Relaxed structures: Pb2CdSnSe4

In Pb2CdSnSe4, every Cd atom was replaced by Mg, Zn or Hg. Each began in the structure of Pb2CdSnSe4, and the atoms and the lattice relaxed within its symmetry.

Pb2CdSnSe4 (P2/m), relaxed in rVV10 (VASP):
{"group": "P2/m", "cell": {"a": 7.462, "b": 4.317, "c": 7.49, "beta": 109.53}, "sites": [["Cd", "1f", 0, 0.5, 0.5], ["Pb", "1a", 0, 0, 0], ["Pb", "1e", 0.5, 0.5, 0], ["Se", "2m", 0.2363, 0, 0.7316], ["Se", "2n", 0.2474, 0.5, 0.2621], ["Sn", "1g", 0.5, 0, 0.5]]}

Pb2CdSnSe4 (P2/m), relaxed in r2SCAN+rVV10 (our DFT code):
{"group": "P2/m", "cell": {"a": 7.302, "b": 4.226, "c": 7.353, "beta": 109.46}, "sites": [["Cd", "1f", 0, 0.5, 0.5], ["Pb", "1a", 0, 0, 0], ["Pb", "1e", 0.5, 0.5, 0], ["Se", "2m", 0.2359, 0, 0.7304], ["Se", "2n", 0.2476, 0.5, 0.2636], ["Sn", "1g", 0.5, 0, 0.5]]}

Pb2CdSnSe4 (P2/m), relaxed in mBEEF (VASP):
{"group": "P2/m", "cell": {"a": 7.364, "b": 4.26, "c": 7.395, "beta": 109.53}, "sites": [["Cd", "1f", 0, 0.5, 0.5], ["Pb", "1a", 0, 0, 0], ["Pb", "1e", 0.5, 0.5, 0], ["Se", "2m", 0.2373, 0, 0.7323], ["Se", "2n", 0.2481, 0.5, 0.262], ["Sn", "1g", 0.5, 0, 0.5]]}

Pb2MgSnSe4 (P2/m), relaxed in PBEsol (our DFT code):
{"group": "P2/m", "cell": {"a": 7.227, "b": 4.175, "c": 7.284, "beta": 109.28}, "sites": [["Mg", "1f", 0, 0.5, 0.5], ["Pb", "1a", 0, 0, 0], ["Pb", "1e", 0.5, 0.5, 0], ["Se", "2m", 0.2307, 0, 0.7249], ["Se", "2n", 0.2443, 0.5, 0.2672], ["Sn", "1g", 0.5, 0, 0.5]]}

Pb2MgSnSe4 (P2/m), relaxed in HSE06 (our DFT code):
{"group": "P2/m", "cell": {"a": 7.301, "b": 4.213, "c": 7.344, "beta": 109.26}, "sites": [["Mg", "1f", 0, 0.5, 0.5], ["Pb", "1a", 0, 0, 0], ["Pb", "1e", 0.5, 0.5, 0], ["Se", "2m", 0.2302, 0, 0.7249], ["Se", "2n", 0.2433, 0.5, 0.2674], ["Sn", "1g", 0.5, 0, 0.5]]}

Pb2MgSnSe4 (P2/m), relaxed in B1WC (VASP):
{"group": "P2/m", "cell": {"a": 7.173, "b": 4.171, "c": 7.253, "beta": 109.32}, "sites": [["Mg", "1f", 0, 0.5, 0.5], ["Pb", "1a", 0, 0, 0], ["Pb", "1e", 0.5, 0.5, 0], ["Se", "2m", 0.2317, 0, 0.7256], ["Se", "2n", 0.2452, 0.5, 0.2669], ["Sn", "1g", 0.5, 0, 0.5]]}

Pb2HgSnSe4 (P2/m), unstable to distortion according to a learned potential, relaxed in rVV10 (VASP):
{"group": "P2/m", "cell": {"a": 7.497, "b": 4.333, "c": 7.512, "beta": 109.87}, "sites": [["Hg", "1f", 0, 0.5, 0.5], ["Pb", "1a", 0, 0, 0], ["Pb", "1e", 0.5, 0.5, 0], ["Se", "2m", 0.2415, 0, 0.7367], ["Se", "2n", 0.2519, 0.5, 0.258], ["Sn", "1g", 0.5, 0, 0.5]]}

Pb2HgSnSe4 (P2/m), unstable to distortion according to a learned potential, relaxed in r2SCAN+rVV10 (our DFT code):
{"group": "P2/m", "cell": {"a": 7.325, "b": 4.233, "c": 7.366, "beta": 109.84}, "sites": [["Hg", "1f", 0, 0.5, 0.5], ["Pb", "1a", 0, 0, 0], ["Pb", "1e", 0.5, 0.5, 0], ["Se", "2m", 0.2396, 0, 0.734], ["Se", "2n", 0.252, 0.5, 0.2597], ["Sn", "1g", 0.5, 0, 0.5]]}

Pb2HgSnSe4 (P2/m), unstable to distortion according to a learned potential, relaxed in mBEEF (VASP):
{"group": "P2/m", "cell": {"a": 7.436, "b": 4.244, "c": 7.443, "beta": 110.71}, "sites": [["Hg", "1f", 0, 0.5, 0.5], ["Pb", "1a", 0, 0, 0], ["Pb", "1e", 0.5, 0.5, 0], ["Se", "2m", 0.2371, 0, 0.7321], ["Se", "2n", 0.2568, 0.5, 0.2541], ["Sn", "1g", 0.5, 0, 0.5]]}

Pb2HgSnSe4 (P2/m), unstable to distortion according to a learned potential, relaxed in LDA (CP2K):
{"group": "P2/m", "cell": {"a": 7.19, "b": 4.162, "c": 7.23, "beta": 109.81}, "sites": [["Hg", "1f", 0, 0.5, 0.5], ["Pb", "1a", 0, 0, 0], ["Pb", "1e", 0.5, 0.5, 0], ["Se", "2m", 0.2407, 0, 0.736], ["Se", "2n", 0.251, 0.5, 0.2586], ["Sn", "1g", 0.5, 0, 0.5]]}

Pb2MgSnSe4 (P2/m), held on the lattice of Pb2CdSnSe4, relaxed in r2SCAN (our DFT code):
{"group": "P2/m", "cell": {"a": 7.349, "b": 4.248, "c": 7.391, "beta": 109.45}, "sites": [["Mg", "1f", 0, 0.5, 0.5], ["Pb", "1a", 0, 0, 0], ["Pb", "1e", 0.5, 0.5, 0], ["Se", "2m", 0.2302, 0, 0.7249], ["Se", "2n", 0.2432, 0.5, 0.2676], ["Sn", "1g", 0.5, 0, 0.5]]}

Pb2MgSnSe4 (P2/m), held on the lattice of Pb2CdSnSe4, relaxed in PBEsol (our DFT code):
{"group": "P2/m", "cell": {"a": 7.257, "b": 4.203, "c": 7.309, "beta": 109.49}, "sites": [["Mg", "1f", 0, 0.5, 0.5], ["Pb", "1a", 0, 0, 0], ["Pb", "1e", 0.5, 0.5, 0], ["Se", "2m", 0.2308, 0, 0.7251], ["Se", "2n", 0.2443, 0.5, 0.267], ["Sn", "1g", 0.5, 0, 0.5]]}

Pb2MgSnSe4 (P2/m), held on the lattice of Pb2CdSnSe4, relaxed in HSE06 (our DFT code):
{"group": "P2/m", "cell": {"a": 7.349, "b": 4.248, "c": 7.384, "beta": 109.5}, "sites": [["Mg", "1f", 0, 0.5, 0.5], ["Pb", "1a", 0, 0, 0], ["Pb", "1e", 0.5, 0.5, 0], ["Se", "2m", 0.2304, 0, 0.7252], ["Se", "2n", 0.2433, 0.5, 0.2671], ["Sn", "1g", 0.5, 0, 0.5]]}
